Pb7Si2C3 (P3m1)

This crystal was modelled from Ge7Si2C3 (P3m1; itself made from Ge by substitution) by replacing Ge by Pb.

Method
r2SCAN: meta-GGA DFT (VASP), gave the structure
PBEsol: plane-wave DFT (GPAW), relaxed for itself

Computing times, on virtual CPUs of a shared Intel Xeon server
Method | k-points | One run
r2SCAN (VASP) | 9×9×2 | not given
PBEsol (GPAW) | 9×9×2 | 2.1 min on 6 CPUs
OFR2 (VASP) | 9×9×2 | not given
LAK (VASP) | 9×9×2 | not given
HSE06 (VASP) | 10×10×2 | not given
One run is the wall time to compute the 12-atom cell from scratch, at fixed geometry with those k-points, plus any analysis of its bands, orbitals and charges, which differs between methods. HSE06 (VASP) takes its exact exchange from every second k-point along each axis.

An atom moved by 1.2 Å as the cell relaxed, so its bonds may not be those that it was built with. The cell's proportions changed by 57% as it relaxed. A machine-learned potential finds that this structure, once disturbed, distorts and gains at least 68 meV per atom. The formation energy's elemental references include diamond-cubic C. Optical values are for the mean permittivity over polarisations, from direct transitions, broadened by 0.1 eV or more, and lack excitons, local fields and phonons. They have a k-mesh of their own (12×12×4), which can leave them a few per cent off. Free electrons have Gaussian fillings of 0.2 eV here, and an assumed damping of 0.1 eV. In tests on known metals, the reflectance of orange or red light was typically 5 points off, but up to 30 in coloured ones such as copper and gold.

Properties
Formation energy (eV/atom): r2SCAN gives 0.732, PBEsol gives 0.749
Volume per atom (Å³): r2SCAN gives 23.59, PBEsol gives 22.50
Reflectance at 589 nm (%): r2SCAN gives 60.4, PBEsol gives 65.0
Refractive index at 589 nm: r2SCAN gives 2.25, PBEsol gives 2.29

It has no band gap in r2SCAN, and the states at the Fermi level are mainly Pb p and C p. It has none in HSE06 either. LAK in the program VASP disagrees on the volume per atom, giving 26.20 Å³.

Stability
At 0 K, the machine-learned potential PET-OMAD-S finds a vibration that is very soft or unstable. In r2SCAN it is unstable against its elements.

Structure
data_Pb7Si2C3
_symmetry_space_group_name_H-M 'P3m1'
_symmetry_Int_Tables_number 156
_cell_length_a 3.409
_cell_length_b 3.409
_cell_length_c 28.135
_cell_angle_alpha 90
_cell_angle_beta 90
_cell_angle_gamma 120
loop_
_atom_site_label
_atom_site_fract_x
_atom_site_fract_y
_atom_site_fract_z
C1 0.6667 0.3333 0.3721
C2 0.6667 0.3333 0.7028
C3 0.3333 0.6667 0.8178
Si1 0.3333 0.6667 0.3521
Si2 0.6667 0.3333 0.439
Pb1 0.6667 0.3333 0.0249
Pb2 0.3333 0.6667 0.2514
Pb3 0.6667 0.3333 0.1418
Pb4 0.3333 0.6667 0.5528
Pb5 0.3333 0.6667 0.6636
Pb6 0.6667 0.3333 0.782
Pb7 0.3333 0.6667 0.8996